Relaxed structures from a DFT study of Ce on B's site in BN (P63/mmc)

They can include metastable forms and reference structures, such as a clean host or a free molecule. Learned potentials proposed many of the starting structures, and made any amorphous part.

A periodic cell (B47CeN48, atomic moments summing to 0.9 μB), relaxed in r2SCAN+rVV10:
96
Lattice="3.7508 -6.4965 6.5286 -7.5016 0 6.5286 -5.001 -8.662 0" pbc="T T T"
B -3.776 -4.975 1.224
N -3.637 -8.006 1.326
N -2.532 -5.764 1.434
B -2.511 -2.862 1.533
N -2.527 -1.439 1.542
B -1.282 -0.711 1.498
B -1.279 -5.041 1.597
N -1.264 -3.597 1.607
B -0.011 -2.868 1.636
N -0.003 -1.429 1.569
Ce -4.937 -6.978 2.762
N -2.516 -11.535 4.803
B -3.76 -12.263 4.86
N -5.015 -11.538 4.926
B -2.509 -10.1 4.893
N -8.759 -9.375 4.934
N -1.262 -9.373 4.863
B -8.763 -7.933 4.949
B -1.256 -7.936 4.942
N -0.013 -7.21 4.894
B -0.007 -5.766 4.911
N 1.239 -5.043 4.863
B -5.013 -1.433 4.911
B -7.516 -10.098 4.989
B -5.012 -10.105 5.038
N -1.264 -5.046 4.966
B -6.26 -3.597 5.002
B -3.762 -3.596 5.022
B -1.261 -3.601 4.953
N -5.009 -2.881 4.969
N -2.512 -2.88 4.967
N -6.26 -9.374 5.104
N -3.763 -9.374 5.053
N -7.503 -7.212 5.089
N -2.515 -7.213 5.093
B -7.517 -5.765 5.065
B -2.502 -5.764 5.093
N -6.256 -5.049 5.136
N -3.764 -5.049 5.147
B -3.746 -7.95 5.268
B -6.276 -7.946 5.28
B -5.012 -5.755 5.336
N -5.009 -7.219 5.424
N -1.274 -12.088 7.562
B -2.51 -11.463 7.795
N -0.004 -10.047 7.947
B -9.967 -7.242 7.905
N -2.612 -14.473 7.976
B -3.791 -13.718 7.972
N -3.743 -12.246 8.008
N -2.531 -10.034 8.009
B -11.217 -9.397 7.986
B -1.263 -9.342 8.031
N -9.976 -10.134 8.086
B -8.742 -9.384 8.121
N -8.709 -7.939 8.06
B -0.016 -7.197 8.095
N -0.053 -5.756 8.056
N -6.25 -12.254 8.194
B -7.499 -11.54 8.224
B -4.994 -11.533 8.152
N -7.494 -10.099 8.216
N -5.003 -10.088 8.22
B -3.765 -9.344 8.196
N -1.267 -7.911 8.159
B -7.493 -7.206 8.206
B -2.511 -7.196 8.244
N -7.523 -5.761 8.225
N -2.522 -5.758 8.245
B -1.277 -5.035 8.165
N -6.261 -3.597 8.22
N -3.748 -3.607 8.237
B -4.995 -2.893 8.194
B -6.252 -9.373 8.257
N -6.248 -7.927 8.292
N -3.764 -7.909 8.297
B -5.01 -7.194 8.32
N -5.022 -5.754 8.303
B -6.275 -5.033 8.268
B -3.765 -5.041 8.281
N -8.759 -13.705 11.335
B -8.761 -12.264 11.35
N -7.504 -11.54 11.314
B -7.509 -10.099 11.349
B -7.513 -14.425 11.385
N -6.252 -13.707 11.385
B -6.258 -12.264 11.373
N -5.002 -11.543 11.441
B -5.008 -10.097 11.416
N -6.258 -9.376 11.372
N -3.755 -9.379 11.442
B -6.258 -7.932 11.396
B -3.758 -7.93 11.408
N -5.009 -7.21 11.397
N -2.508 -7.211 11.393
B -5.004 -5.763 11.392

A periodic cell (B47CeN48, charge -1, atomic moments summing to 1.5 μB), relaxed in r2SCAN+rVV10:
96
Lattice="3.7508 -6.4965 6.5286 -7.5016 0 6.5286 -5.001 -8.662 0" pbc="T T T"
N -6.356 -7.975 1.568
N -1.265 -3.598 1.736
B -0.012 -2.865 1.682
N -2.527 -1.438 1.748
N 0 -1.426 1.728
B -1.282 -0.697 1.697
B -1.276 -5.045 1.781
B -2.514 -2.861 1.804
B -3.715 -9.391 1.908
N -3.757 -3.553 1.915
B -2.471 -7.253 2.047
N -2.523 -5.769 1.951
N -3.644 -8.013 2.126
N -5.033 -5.631 2.081
B -3.789 -4.992 2.05
N -2.519 -11.535 4.747
N 1.233 -5.035 4.743
B -3.771 -12.255 4.786
B -8.76 -7.925 4.832
N -5.014 -11.534 4.901
B -7.513 -10.089 4.932
B -5.012 -10.09 4.942
B -2.515 -10.096 4.891
N -8.765 -9.368 4.878
N -6.263 -9.369 4.948
N -1.26 -9.374 4.923
B -6.258 -7.924 4.947
N -7.514 -7.204 4.917
N -0.007 -7.204 4.922
B -7.509 -5.761 4.926
B -0.006 -5.758 4.885
B -6.262 -3.599 4.946
B -1.262 -3.595 4.944
B -5.015 -1.431 4.852
N -3.76 -9.375 4.979
B -3.764 -7.927 4.974
B -1.258 -7.927 4.966
N -5.012 -7.205 5.005
N -2.507 -7.205 5.009
B -5.011 -5.765 4.978
B -2.508 -5.761 4.999
N -6.263 -5.039 4.988
N -3.759 -5.038 5.009
N -1.257 -5.038 4.96
B -3.762 -3.596 4.981
N -5.014 -2.872 4.952
N -2.512 -2.871 4.967
Ce -0.957 -13.562 6.889
B -3.769 -5.041 8.046
N -3.754 -3.603 8.047
N -6.258 -12.255 8.096
B -7.504 -11.539 8.088
N -7.498 -10.098 8.149
B -6.254 -9.37 8.148
N -6.252 -7.925 8.142
N -3.769 -7.908 8.118
B -5.014 -7.194 8.093
B -2.516 -7.197 8.116
N -5.025 -5.755 8.056
N -2.524 -5.759 8.054
B -6.274 -5.036 8.126
B -1.275 -5.038 8.113
N -6.263 -3.597 8.147
B -4.999 -2.889 8.143
B -3.774 -13.718 8.188
N -3.756 -12.247 8.219
B -4.999 -11.534 8.154
N -5.01 -10.085 8.159
B -3.768 -9.345 8.192
N -1.271 -7.913 8.2
B -7.495 -7.208 8.24
B -0.018 -7.198 8.22
N -7.52 -5.762 8.211
N -0.047 -5.757 8.196
N -9.978 -10.132 8.287
N -2.533 -10.042 8.327
B -8.742 -9.384 8.28
B -1.267 -9.347 8.333
B -2.509 -11.491 8.419
N -8.711 -7.941 8.389
N -3.77 -5.042 10.866
B -7.516 -14.427 11.068
B -8.768 -12.26 11.097
N -6.26 -13.696 11.233
N -2.514 -7.214 11.241
B -5.009 -5.76 11.156
B -6.25 -12.251 11.28
N -7.506 -11.536 11.252
B -3.765 -7.938 11.295
N -5.011 -7.215 11.255
N -5.008 -11.534 11.407
B -7.512 -10.093 11.387
B -5.011 -10.092 11.422
N -6.262 -9.372 11.426
N -3.761 -9.373 11.422
B -6.258 -7.925 11.389

A periodic cell (B99CeN100, charge +1), relaxed in r2SCAN+rVV10:
200
Lattice="12.5026 0 0 6.2513 10.8276 0 0 0 13.0573" pbc="T T T"
N 1.365 0.656 1.321
N 11.133 0.655 1.32
B 2.553 1.428 1.395
B 9.945 1.429 1.388
N 12.501 3.013 1.387
B 11.239 3.658 1.423
B 13.764 3.657 1.422
B 7.543 10.068 1.376
B 17.46 10.067 1.37
N 3.789 0.714 1.492
N 8.71 0.713 1.479
N 2.496 2.882 1.516
N 10.004 2.883 1.514
N 11.238 5.087 1.503
N 13.766 5.087 1.5
B 12.502 5.79 1.526
N 6.25 9.393 1.489
N 8.777 9.352 1.479
N 16.225 9.351 1.463
B 10.018 10.095 1.515
B 14.984 10.094 1.502
N 6.25 0.719 1.621
B 5.016 1.444 1.585
B 7.483 1.444 1.579
N 5.001 2.888 1.631
N 7.499 2.888 1.628
B 3.754 3.61 1.601
B 6.25 3.612 1.648
B 8.746 3.61 1.599
N 3.752 5.052 1.624
N 8.748 5.052 1.627
B 5.002 5.773 1.639
B 7.498 5.773 1.642
B 9.992 5.786 1.583
B 15.011 5.786 1.578
N 5.002 7.217 1.612
N 7.498 7.217 1.617
N 10.002 7.218 1.611
N 12.501 7.224 1.598
N 15 7.218 1.604
B 6.25 7.938 1.584
B 8.758 7.924 1.571
B 11.253 7.939 1.601
B 13.75 7.939 1.595
B 16.245 7.923 1.563
N 11.258 9.379 1.6
N 13.744 9.378 1.591
B 12.501 10.103 1.603
N 6.25 5.053 1.662
Ce 12.503 1.403 2.736
B 6.252 0.721 4.88
N 4.999 1.443 4.903
N 7.505 1.443 4.901
B 5.003 2.887 4.912
B 7.501 2.887 4.91
N 6.252 3.608 4.891
N 8.756 3.608 4.947
B 3.751 5.055 4.917
B 6.252 5.053 4.893
B 8.753 5.055 4.911
N 5 5.776 4.895
N 7.503 5.776 4.89
N 10.005 5.774 4.904
N 12.503 5.774 4.933
N 15.001 5.774 4.91
B 5 7.218 4.915
B 7.504 7.219 4.911
B 10.004 7.22 4.881
B 12.503 7.222 4.88
B 15.002 7.22 4.887
N 6.252 7.945 4.948
N 8.752 7.944 4.901
N 11.253 7.941 4.866
N 13.754 7.941 4.87
N 16.255 7.944 4.906
B 11.255 9.384 4.876
B 13.752 9.383 4.877
N 10.001 10.108 4.927
N 12.503 10.107 4.865
N 15.006 10.108 4.927
B 3.757 0.719 4.968
B 8.747 0.719 4.967
N 3.748 3.608 4.951
B 11.254 5.061 4.971
B 13.753 5.061 4.974
B 8.759 9.382 4.966
B 16.247 9.382 4.968
N 2.496 1.443 5.096
N 10.009 1.442 5.093
B 2.509 2.893 5.068
B 9.995 2.893 5.065
N 11.257 3.606 5.096
N 13.749 3.607 5.099
B 6.252 9.375 5.065
N 7.501 10.113 5.091
N 17.506 10.113 5.092
B 1.272 0.712 5.292
B 11.233 0.712 5.292
B 12.503 2.912 5.288
N 12.503 1.445 5.386
N 6.253 0.722 8.149
N 11.253 9.385 8.145
N 13.755 9.385 8.149
B 12.504 10.106 8.148
N 1.252 0.723 8.244
N 3.753 0.724 8.186
N 8.751 0.723 8.188
N 11.252 0.722 8.245
B 2.505 1.445 8.229
B 5.004 1.445 8.169
B 7.501 1.446 8.169
B 9.999 1.445 8.23
N 2.503 2.889 8.218
N 5.002 2.888 8.167
N 7.503 2.889 8.164
N 10.003 2.888 8.214
B 3.754 3.612 8.19
B 6.253 3.61 8.162
B 8.752 3.611 8.185
B 11.252 3.613 8.235
B 13.756 3.613 8.237
N 3.752 5.054 8.173
N 6.253 5.053 8.156
N 8.753 5.054 8.166
N 11.253 5.055 8.197
N 13.753 5.055 8.2
B 5.003 5.774 8.166
B 7.502 5.775 8.161
B 10.002 5.777 8.175
B 12.503 5.778 8.19
B 15.005 5.776 8.181
N 5.003 7.218 8.168
N 7.502 7.219 8.162
N 10.003 7.22 8.153
N 12.504 7.22 8.155
N 15.005 7.219 8.162
B 6.252 7.939 8.184
B 8.753 7.939 8.168
B 11.253 7.942 8.152
B 13.754 7.941 8.157
B 16.255 7.939 8.176
N 6.253 9.385 8.21
N 8.754 9.384 8.184
N 16.254 9.384 8.189
B 7.504 10.104 8.226
B 10.004 10.107 8.177
B 15.003 10.106 8.18
B 17.503 10.104 8.228
B 12.503 1.445 8.269
N 12.504 2.89 8.252
B 1.249 0.723 11.383
B 3.752 0.722 11.386
B 6.253 0.721 11.396
B 8.752 0.722 11.383
B 11.256 0.723 11.38
N 2.502 1.444 11.384
N 5.003 1.443 11.397
N 7.502 1.444 11.395
N 10.002 1.444 11.381
N 12.503 1.443 11.36
B 2.502 2.887 11.391
B 5.002 2.887 11.406
B 7.502 2.887 11.404
B 10.003 2.887 11.389
B 12.504 2.884 11.391
N 3.752 3.609 11.405
N 6.252 3.609 11.415
N 8.752 3.609 11.403
N 11.253 3.609 11.391
N 13.754 3.609 11.392
B 3.752 5.053 11.405
B 6.252 5.053 11.414
B 8.753 5.053 11.405
B 11.253 5.053 11.394
B 13.754 5.053 11.394
N 5.002 5.774 11.411
N 7.502 5.774 11.411
N 10.003 5.774 11.398
N 12.504 5.774 11.392
N 15.004 5.774 11.398
B 5.002 7.218 11.396
B 7.503 7.218 11.397
B 10.003 7.218 11.394
B 12.504 7.218 11.394
B 15.004 7.218 11.393
N 6.252 7.939 11.391
N 8.753 7.939 11.39
N 11.253 7.94 11.395
N 13.754 7.94 11.393
N 16.254 7.939 11.387
B 6.252 9.383 11.376
B 8.753 9.383 11.382
B 11.254 9.384 11.392
B 13.754 9.383 11.39
B 16.254 9.383 11.379
N 7.502 10.105 11.376
N 10.003 10.105 11.385
N 12.504 10.105 11.395
N 15.004 10.105 11.38
N 17.505 10.105 11.373

A periodic cell (B99CeN100, charge -1, atomic moments summing to 1.5 μB), relaxed in r2SCAN+rVV10:
200
Lattice="12.5026 0 0 6.2513 10.8276 0 0 0 13.0573" pbc="T T T"
Ce 12.545 1.427 0.417
N 6.253 0.72 1.606
N 5.003 2.89 1.644
N 7.502 2.89 1.625
B 6.253 3.611 1.614
N 6.252 5.054 1.605
N 8.751 5.055 1.629
B 5.002 5.775 1.629
B 7.502 5.775 1.614
N 7.502 7.217 1.64
N 10.007 7.221 1.614
N 12.506 7.227 1.634
N 15.003 7.22 1.639
B 11.257 7.941 1.619
B 13.754 7.942 1.632
N 11.263 9.38 1.621
N 13.748 9.38 1.626
B 12.505 10.104 1.615
N 8.711 0.715 1.748
B 5.016 1.444 1.667
B 7.491 1.443 1.651
B 3.744 3.604 1.696
B 8.761 3.606 1.662
N 3.754 5.053 1.658
B 9.998 5.787 1.659
B 12.504 5.79 1.73
B 15.01 5.786 1.689
N 5.003 7.218 1.651
B 8.761 7.929 1.666
B 16.248 7.931 1.68
B 6.253 7.95 1.685
B 10.019 10.098 1.727
B 14.993 10.1 1.716
N 3.798 0.713 1.778
N 2.5 2.885 1.815
N 10.005 2.887 1.766
N 11.239 5.095 1.761
N 13.769 5.094 1.787
N 8.784 9.35 1.772
N 6.255 9.388 1.797
N 16.228 9.353 1.769
B 2.539 1.413 1.923
B 9.972 1.417 1.857
B 11.26 3.652 1.872
B 13.745 3.652 1.902
B 7.548 10.089 1.913
B 17.465 10.094 1.878
N 1.374 0.651 2.044
N 11.14 0.658 1.955
N 12.501 3.022 1.982
B 1.247 0.724 4.917
B 3.749 0.723 4.928
B 6.252 0.723 4.907
B 8.754 0.724 4.913
B 11.257 0.725 4.91
N 2.503 1.445 4.949
N 5.002 1.444 4.921
N 7.501 1.445 4.91
N 10.001 1.445 4.93
N 12.503 1.444 4.947
B 2.5 2.887 4.938
B 5.001 2.888 4.917
B 7.503 2.888 4.907
B 10.004 2.887 4.921
B 12.503 2.882 4.915
N 3.752 3.61 4.931
N 6.252 3.61 4.907
N 8.751 3.61 4.915
N 11.252 3.61 4.936
N 13.755 3.61 4.944
B 3.752 5.053 4.92
B 6.252 5.053 4.904
B 8.752 5.053 4.909
B 11.253 5.051 4.921
B 13.754 5.051 4.927
N 5.002 5.775 4.913
N 7.502 5.775 4.907
N 10.002 5.775 4.917
N 12.503 5.775 4.924
N 15.004 5.775 4.926
B 5.002 7.219 4.916
B 7.502 7.219 4.915
B 10.002 7.218 4.911
B 12.503 7.218 4.907
B 15.004 7.218 4.914
N 6.252 7.939 4.926
N 8.752 7.939 4.921
N 11.253 7.94 4.905
N 13.753 7.941 4.907
N 16.254 7.94 4.921
B 6.252 9.386 4.931
B 8.75 9.385 4.928
B 11.252 9.385 4.907
B 13.754 9.385 4.903
B 16.256 9.386 4.919
N 7.502 10.104 4.946
N 10.003 10.106 4.926
N 12.503 10.106 4.902
N 15.003 10.106 4.916
N 17.504 10.105 4.936
N 1.245 0.721 8.056
N 3.745 0.721 8.12
N 6.244 0.721 8.146
N 8.744 0.722 8.112
N 11.244 0.722 8.053
B 2.493 1.443 8.089
B 4.993 1.443 8.138
B 7.494 1.443 8.134
B 9.996 1.443 8.085
B 12.496 1.444 8.055
N 2.495 2.888 8.104
N 4.995 2.887 8.147
N 7.495 2.887 8.142
N 9.995 2.888 8.098
N 12.497 2.89 8.055
B 3.744 3.609 8.133
B 8.746 3.609 8.128
B 11.247 3.609 8.086
B 13.746 3.609 8.088
N 3.745 5.053 8.144
N 8.746 5.053 8.141
N 11.247 5.054 8.115
N 13.748 5.054 8.117
B 4.995 5.775 8.149
B 7.496 5.775 8.148
B 9.997 5.774 8.135
B 12.497 5.774 8.123
B 14.997 5.775 8.135
N 4.995 7.219 8.14
N 7.496 7.219 8.141
N 9.997 7.218 8.145
N 12.497 7.218 8.142
N 14.997 7.219 8.143
B 6.245 7.941 8.128
B 8.747 7.94 8.136
B 11.247 7.94 8.145
B 13.747 7.94 8.142
B 16.247 7.941 8.133
N 6.244 9.384 8.099
N 8.746 9.383 8.117
N 11.246 9.383 8.145
N 13.746 9.384 8.14
N 16.245 9.384 8.112
B 7.495 10.107 8.087
B 9.996 10.105 8.126
B 12.496 10.105 8.145
B 14.996 10.106 8.12
B 17.496 10.107 8.085
B 6.245 3.609 8.15
N 6.246 5.053 8.154
N 12.502 1.445 10.874
B 1.246 0.725 11.108
B 11.256 0.726 11.124
B 12.502 2.883 11.122
N 2.506 1.45 11.234
N 9.994 1.451 11.228
N 11.243 3.613 11.229
N 13.761 3.612 11.235
N 7.5 10.099 11.23
N 17.505 10.098 11.23
B 3.749 0.726 11.347
B 8.754 0.726 11.341
B 2.51 2.894 11.272
B 9.993 2.893 11.264
B 11.25 5.05 11.344
B 13.755 5.051 11.347
B 6.251 9.374 11.267
B 8.748 9.385 11.345
B 16.257 9.385 11.342
B 6.251 0.723 11.424
N 5.001 1.445 11.409
N 7.501 1.445 11.402
B 5.002 2.889 11.41
B 7.5 2.889 11.405
N 3.755 3.612 11.375
N 6.251 3.61 11.429
N 8.747 3.612 11.364
B 3.752 5.055 11.41
B 6.251 5.054 11.432
B 8.751 5.055 11.405
N 5.001 5.775 11.431
N 7.501 5.775 11.428
N 10.001 5.775 11.404
N 12.503 5.773 11.374
N 15.004 5.775 11.408
B 5.001 7.218 11.406
B 7.502 7.218 11.407
B 10.002 7.219 11.424
B 12.503 7.217 11.42
B 15.004 7.219 11.423
N 6.251 7.936 11.368
N 8.751 7.941 11.406
N 11.252 7.941 11.426
N 13.753 7.941 11.425
N 16.254 7.941 11.404
B 11.251 9.386 11.42
B 13.755 9.386 11.418
N 10 10.108 11.375
N 12.502 10.107 11.426
N 15.005 10.107 11.37

A periodic cell (B99CeN100, charge -2, atomic moments summing to 2 μB), relaxed in r2SCAN+rVV10:
200
Lattice="12.5026 0 0 6.2513 10.8276 0 0 0 13.0573" pbc="T T T"
N 12.489 3.121 0.572
B 11.247 3.671 1.077
B 13.723 3.654 1.161
N 2.485 2.882 1.325
N 10.007 2.894 1.297
N 1.332 0.677 1.443
B 2.518 1.41 1.385
B 9.989 1.415 1.392
N 3.786 0.71 1.495
N 8.718 0.715 1.472
N 11.169 0.689 1.529
B 7.492 1.438 1.539
B 3.728 3.598 1.5
B 8.761 3.603 1.486
N 11.243 5.069 1.488
N 13.754 5.08 1.49
B 12.502 5.786 1.532
B 7.517 10.112 1.541
N 6.251 0.716 1.599
B 5.008 1.436 1.554
N 4.994 2.884 1.57
N 7.501 2.885 1.562
B 6.246 3.604 1.594
N 3.745 5.046 1.578
N 6.247 5.048 1.621
N 8.748 5.048 1.577
B 4.993 5.77 1.62
B 7.498 5.771 1.622
B 9.999 5.773 1.6
B 14.996 5.775 1.59
N 4.997 7.212 1.641
N 7.498 7.212 1.649
B 6.247 7.95 1.64
B 8.754 7.932 1.641
B 13.75 7.938 1.65
B 16.245 7.934 1.624
N 6.247 9.383 1.617
N 8.767 9.358 1.584
N 11.256 9.376 1.645
N 13.746 9.378 1.632
N 16.234 9.362 1.567
B 10.006 10.097 1.576
B 12.501 10.1 1.623
B 14.996 10.1 1.559
B 17.481 10.119 1.563
N 10.002 7.211 1.672
N 12.499 7.221 1.652
N 14.997 7.215 1.654
B 11.25 7.937 1.66
Ce 12.56 1.957 2.802
B 6.252 0.725 4.893
B 8.754 0.728 4.949
N 5.004 1.448 4.918
N 7.5 1.448 4.904
B 5.003 2.89 4.911
B 7.5 2.889 4.902
N 6.251 3.612 4.881
N 8.747 3.614 4.943
B 3.752 5.055 4.916
B 6.251 5.054 4.879
B 8.75 5.055 4.911
N 5.001 5.775 4.886
N 7.501 5.775 4.885
N 10.002 5.774 4.92
N 15.003 5.774 4.922
B 5.001 7.219 4.899
B 7.502 7.219 4.901
B 10.001 7.22 4.899
B 12.503 7.218 4.91
B 15.004 7.219 4.896
N 6.251 7.935 4.93
N 8.752 7.939 4.909
N 11.252 7.941 4.898
N 13.752 7.941 4.896
N 16.253 7.939 4.903
B 11.249 9.389 4.898
B 13.756 9.388 4.892
B 16.261 9.387 4.939
N 10.002 10.109 4.938
N 12.503 10.108 4.892
N 15.004 10.108 4.922
B 3.75 0.729 4.975
N 9.992 1.453 5.047
B 9.99 2.89 5.044
N 3.756 3.614 4.957
B 13.755 5.05 4.994
B 11.25 5.051 4.99
N 12.502 5.774 4.969
B 6.253 9.38 4.992
B 8.744 9.387 4.951
N 7.501 10.096 5.027
N 17.505 10.097 5.017
B 1.242 0.731 5.081
B 11.263 0.729 5.073
N 2.516 1.453 5.087
B 2.514 2.89 5.066
N 11.246 3.612 5.106
N 13.759 3.611 5.122
B 12.501 2.884 5.284
N 12.501 1.439 5.365
N 6.251 5.049 8.139
B 7.502 5.771 8.15
N 3.751 0.717 8.205
N 6.251 0.717 8.161
N 8.751 0.717 8.194
B 2.498 1.438 8.247
B 4.999 1.438 8.178
B 7.502 1.438 8.172
B 10.004 1.439 8.238
N 2.5 2.883 8.241
N 5 2.883 8.164
N 7.501 2.883 8.157
N 10.002 2.883 8.23
B 3.748 3.603 8.195
B 6.25 3.604 8.152
B 8.753 3.604 8.186
N 3.75 5.048 8.169
N 8.752 5.049 8.162
N 11.252 5.049 8.224
N 13.752 5.049 8.229
B 4.999 5.771 8.153
B 10.003 5.77 8.187
B 12.502 5.769 8.218
B 15.001 5.77 8.192
N 5 7.215 8.155
N 7.501 7.215 8.155
N 10.002 7.214 8.167
N 12.502 7.214 8.18
N 15.002 7.214 8.167
B 6.25 7.939 8.172
B 8.751 7.938 8.172
B 11.252 7.936 8.174
B 13.751 7.936 8.173
B 16.252 7.938 8.17
N 6.25 9.38 8.21
N 8.752 9.38 8.196
N 11.252 9.379 8.169
N 13.752 9.379 8.165
N 16.252 9.38 8.19
B 7.5 10.104 8.23
B 10.001 10.102 8.193
B 12.502 10.101 8.166
B 15.003 10.102 8.185
B 17.503 10.104 8.227
N 1.25 0.717 8.278
N 11.251 0.717 8.273
B 12.502 1.44 8.296
N 12.502 2.884 8.298
B 11.254 3.603 8.27
B 13.75 3.603 8.276
N 3.754 3.612 11.345
N 8.746 3.613 11.332
B 3.741 0.728 11.417
B 6.251 0.725 11.391
B 8.76 0.728 11.408
N 5 1.446 11.38
N 7.501 1.446 11.374
N 10.002 1.445 11.44
B 2.488 2.896 11.431
B 4.998 2.891 11.362
B 7.502 2.891 11.355
B 10.011 2.896 11.416
N 6.25 3.612 11.355
B 11.248 5.037 11.415
B 13.756 5.035 11.425
B 3.75 5.053 11.358
B 6.25 5.055 11.367
B 8.75 5.054 11.352
N 5.002 5.777 11.369
N 7.499 5.777 11.368
N 9.997 5.779 11.35
N 12.502 5.773 11.429
N 15.006 5.778 11.355
B 5.002 7.22 11.391
B 7.5 7.221 11.391
B 9.999 7.218 11.383
B 12.502 7.21 11.414
B 15.004 7.217 11.383
N 6.25 7.939 11.402
N 8.75 7.941 11.39
N 11.251 7.941 11.405
N 13.753 7.94 11.403
N 16.254 7.941 11.387
B 6.251 9.388 11.427
B 8.745 9.389 11.413
B 11.249 9.385 11.412
B 13.755 9.385 11.408
B 16.259 9.388 11.408
N 7.5 10.104 11.425
N 10.001 10.107 11.41
N 12.502 10.107 11.409
N 15.003 10.107 11.401
N 17.504 10.104 11.421
B 1.23 0.731 11.516
B 11.271 0.731 11.507
N 2.499 1.444 11.451
N 11.235 3.616 11.49
N 13.766 3.615 11.5
N 12.501 1.433 11.598
B 12.5 2.899 11.996

A periodic cell (B99CeN100, atomic moments summing to 0.9 μB), relaxed in r2SCAN+rVV10:
200
Lattice="12.5026 0 0 6.2513 10.8276 0 0 0 13.0573" pbc="T T T"
N 1.378 0.654 1.194
N 11.118 0.652 1.165
B 2.543 1.421 1.347
B 9.953 1.418 1.321
N 12.502 3.023 1.307
B 7.55 10.087 1.317
B 17.45 10.084 1.29
B 11.255 3.656 1.389
B 13.75 3.655 1.388
N 6.248 9.399 1.435
N 16.22 9.351 1.447
N 3.793 0.716 1.498
N 8.704 0.715 1.471
N 2.498 2.886 1.476
N 10.004 2.883 1.475
N 11.237 5.093 1.509
N 13.766 5.094 1.502
B 12.502 5.792 1.544
N 8.78 9.352 1.478
B 10.016 10.1 1.532
B 14.984 10.098 1.506
B 5.014 1.445 1.604
B 7.485 1.445 1.593
N 5.002 2.891 1.633
N 7.5 2.89 1.631
B 3.746 3.609 1.588
B 8.755 3.607 1.592
N 3.752 5.056 1.625
N 8.749 5.055 1.637
B 5.002 5.778 1.644
B 9.995 5.788 1.604
B 15.008 5.788 1.591
N 5.001 7.222 1.611
N 7.498 7.223 1.623
N 10.003 7.221 1.649
N 12.501 7.228 1.636
N 14.999 7.221 1.633
B 8.759 7.931 1.59
B 11.253 7.943 1.641
B 13.75 7.942 1.63
B 16.243 7.93 1.57
B 6.249 7.953 1.569
N 11.258 9.382 1.639
N 13.744 9.381 1.624
B 12.501 10.105 1.64
N 6.25 0.721 1.654
B 6.25 3.613 1.654
N 6.251 5.056 1.669
B 7.499 5.778 1.652
Ce 12.483 1.355 2.722
B 6.252 0.722 4.895
N 4.998 1.444 4.92
N 7.505 1.444 4.916
B 5.002 2.888 4.919
B 7.502 2.888 4.917
N 6.252 3.609 4.896
B 3.751 5.055 4.918
B 6.252 5.054 4.893
B 8.753 5.055 4.916
N 5.001 5.777 4.896
N 7.503 5.776 4.895
N 10.004 5.775 4.915
N 12.503 5.774 4.944
N 15.002 5.775 4.917
B 5.001 7.22 4.92
B 7.503 7.22 4.92
B 10.003 7.221 4.895
B 12.503 7.221 4.892
B 15.002 7.221 4.894
N 8.751 7.945 4.92
N 11.252 7.942 4.885
N 13.753 7.942 4.885
N 16.255 7.944 4.917
B 11.254 9.385 4.895
B 13.752 9.385 4.893
N 12.503 10.108 4.886
N 15.006 10.108 4.945
B 3.754 0.721 4.989
B 8.75 0.721 4.979
N 3.749 3.609 4.957
N 8.755 3.609 4.954
B 11.253 5.058 4.978
B 13.753 5.059 4.98
N 6.252 7.944 4.96
B 8.756 9.384 4.99
B 16.25 9.383 4.984
N 10 10.109 4.952
N 2.497 1.444 5.122
N 10.008 1.444 5.105
B 2.507 2.894 5.077
B 9.998 2.893 5.069
N 11.255 3.609 5.105
N 13.754 3.61 5.11
B 6.252 9.377 5.084
N 7.501 10.112 5.124
N 17.506 10.11 5.115
B 1.267 0.716 5.308
B 11.241 0.716 5.287
B 12.505 2.905 5.268
N 12.505 1.447 5.411
N 3.753 0.722 8.204
N 6.253 0.723 8.166
N 8.753 0.723 8.2
B 2.504 1.445 8.244
B 5.003 1.445 8.185
B 7.502 1.445 8.182
B 10.002 1.445 8.24
N 2.503 2.889 8.228
N 5.003 2.889 8.177
N 7.503 2.888 8.174
N 10.003 2.889 8.223
B 3.754 3.611 8.198
B 6.253 3.611 8.17
B 8.752 3.611 8.193
B 11.253 3.612 8.243
B 13.756 3.612 8.246
N 3.753 5.054 8.179
N 6.253 5.054 8.162
N 8.754 5.054 8.175
N 11.255 5.055 8.205
N 13.755 5.055 8.207
B 5.003 5.776 8.172
B 7.503 5.776 8.169
B 10.004 5.776 8.185
B 12.505 5.777 8.199
B 15.005 5.777 8.188
N 5.003 7.22 8.175
N 7.504 7.22 8.174
N 10.004 7.219 8.169
N 12.504 7.22 8.168
N 15.005 7.22 8.17
B 6.253 7.94 8.194
B 8.754 7.94 8.184
B 11.254 7.941 8.169
B 13.754 7.941 8.169
B 16.255 7.941 8.184
N 6.253 9.384 8.222
N 8.754 9.384 8.204
N 11.255 9.385 8.165
N 13.754 9.385 8.164
N 16.255 9.385 8.199
B 7.504 10.105 8.242
B 10.005 10.106 8.197
B 12.504 10.107 8.167
B 15.004 10.107 8.192
B 17.504 10.105 8.239
N 1.253 0.722 8.259
N 11.253 0.722 8.257
B 12.504 1.445 8.279
N 12.505 2.89 8.264
N 12.504 1.444 11.345
N 17.506 10.104 11.347
B 1.249 0.724 11.381
B 3.751 0.723 11.385
B 6.253 0.723 11.402
B 8.755 0.723 11.377
B 11.258 0.724 11.375
N 2.504 1.445 11.363
N 5.003 1.444 11.396
N 7.503 1.444 11.391
N 10.002 1.445 11.355
B 2.502 2.887 11.382
B 5.003 2.888 11.405
B 7.504 2.888 11.404
B 10.005 2.887 11.379
B 12.505 2.883 11.39
N 3.754 3.61 11.395
N 6.253 3.61 11.414
N 8.753 3.61 11.396
N 11.253 3.61 11.377
N 13.756 3.61 11.378
B 3.753 5.053 11.405
B 6.253 5.053 11.417
B 8.754 5.053 11.409
B 11.254 5.051 11.398
B 13.755 5.051 11.397
N 5.003 5.774 11.41
N 7.503 5.774 11.414
N 10.003 5.775 11.404
N 12.504 5.775 11.399
N 15.006 5.775 11.398
B 5.003 7.218 11.395
B 7.503 7.218 11.4
B 10.004 7.218 11.408
B 12.505 7.218 11.411
B 15.006 7.218 11.4
N 6.253 7.939 11.382
N 8.753 7.94 11.393
N 11.254 7.94 11.413
N 13.755 7.94 11.407
N 16.255 7.939 11.384
B 6.253 9.385 11.363
B 8.752 9.385 11.382
B 11.254 9.385 11.408
B 13.755 9.384 11.402
B 16.257 9.385 11.372
N 7.503 10.104 11.356
N 10.004 10.106 11.388
N 12.504 10.106 11.407
N 15.005 10.106 11.377
